Relaxed structures: NbTa3Si4

In NbTa3Si4, every Nb atom was replaced by V or Zr. Each began in the structure of NbTa3Si4, and the atoms and the lattice relaxed within its symmetry.

VTa3Si4 (Pmmm), unstable to distortion according to a learned potential, relaxed in PBEsol (VASP):
{"group": "Pmmm", "cell": {"a": 3.494, "b": 3.713, "c": 9.127}, "sites": [["Si", "1f", 0.5, 0.5, 0], ["Si", "1h", 0.5, 0.5, 0.5], ["Si", "2r", 0, 0.5, 0.2173], ["Ta", "1c", 0, 0, 0.5], ["Ta", "2s", 0.5, 0, 0.2492], ["V", "1a", 0, 0, 0]]}

ZrTa3Si4 (Pmmm), unstable to distortion according to a learned potential, relaxed in PBEsol (VASP):
{"group": "Pmmm", "cell": {"a": 3.583, "b": 3.794, "c": 9.404}, "sites": [["Si", "1f", 0.5, 0.5, 0], ["Si", "1h", 0.5, 0.5, 0.5], ["Si", "2r", 0, 0.5, 0.2384], ["Ta", "1c", 0, 0, 0.5], ["Ta", "2s", 0.5, 0, 0.2614], ["Zr", "1a", 0, 0, 0]]}

ZrTa3Si4 (Pmmm), held on the lattice of NbTa3Si4, relaxed in r2SCAN (our DFT code):
{"group": "Pmmm", "cell": {"a": 3.556, "b": 3.724, "c": 9.479}, "sites": [["Si", "1f", 0.5, 0.5, 0], ["Si", "1h", 0.5, 0.5, 0.5], ["Si", "2r", 0, 0.5, 0.2332], ["Ta", "1c", 0, 0, 0.5], ["Ta", "2s", 0.5, 0, 0.2627], ["Zr", "1a", 0, 0, 0]]}

ZrTa3Si4 (Pmmm), held on the lattice of NbTa3Si4, relaxed in PBEsol (VASP):
{"group": "Pmmm", "cell": {"a": 3.544, "b": 3.731, "c": 9.349}, "sites": [["Si", "1f", 0.5, 0.5, 0], ["Si", "1h", 0.5, 0.5, 0.5], ["Si", "2r", 0, 0.5, 0.2377], ["Ta", "1c", 0, 0, 0.5], ["Ta", "2s", 0.5, 0, 0.2611], ["Zr", "1a", 0, 0, 0]]}
